Computed properties of Cs2PbSnI6 (P4/mmm)

The starting structure is that of CsPbBr3 (Pm-3m), with Br replaced by I and half of the Pb replaced by Sn in one ordered arrangement.

Structure relaxed by PBE in our DFT code. Also run on that structure: the hybrid HSE06@PBE (GPAW). Relaxed separately: the machine-learned potential PET-MAD-S 1.6.

Computing times, on virtual CPUs of a shared Intel Xeon (Granite Rapids) server
Method | k-points | One run
PBE (our DFT code) | 4×4×2 | 72 s on 1 CPU
r2SCAN+rVV10 (our DFT code) | 4×4×2 | 68 s on 1 CPU
HSE06@PBE (GPAW) | 2×2×1 | not given
PET-MAD-S 1.6 | n/a | under 1 s on 1 CPU
One run is the wall time to compute the 10-atom cell from scratch, at fixed geometry with those k-points, plus any analysis of its bands, orbitals and charges, which differs between methods.

A machine-learned potential finds that this structure, once disturbed, distorts and gains at least 21 meV per atom. Spin-orbit coupling is left out of the properties listed below, though the crystal holds I and Pb. The formation energy's elemental references include the I2 molecule.

data_Cs2PbSnI6
_symmetry_space_group_name_H-M 'P4/mmm'
_symmetry_Int_Tables_number 123
_cell_length_a 6.358
_cell_length_b 6.358
_cell_length_c 12.711
_cell_angle_alpha 90
_cell_angle_beta 90
_cell_angle_gamma 90
loop_
_atom_site_label
_atom_site_fract_x
_atom_site_fract_y
_atom_site_fract_z
Sn1 0.5 0.5 0
I1 0 0.5 0
I2 0.5 0.5 0.247
I3 0 0.5 0.5
Cs1 0 0 0.2463
Pb1 0.5 0.5 0.5

Property | Method and value
Band gap (eV) | PBE gives 0.87, HSE06@PBE gives 1.33
Formation energy (eV/atom) | PBE gives −1.097, PET-MAD-S 1.6 gives −1.261
Volume per atom (Å³) | PBE gives 51.38, PET-MAD-S 1.6 gives 49.72
Bulk modulus (GPa) | PET-MAD-S 1.6 gives 16

In PBE the gap is direct; the valence edge is mainly I p and Sn s; the conduction edge is mainly Sn p and Pb p.

At 0 K, PBE finds it unstable, with imaginary vibration at the zone centre (down to 42i cm⁻¹).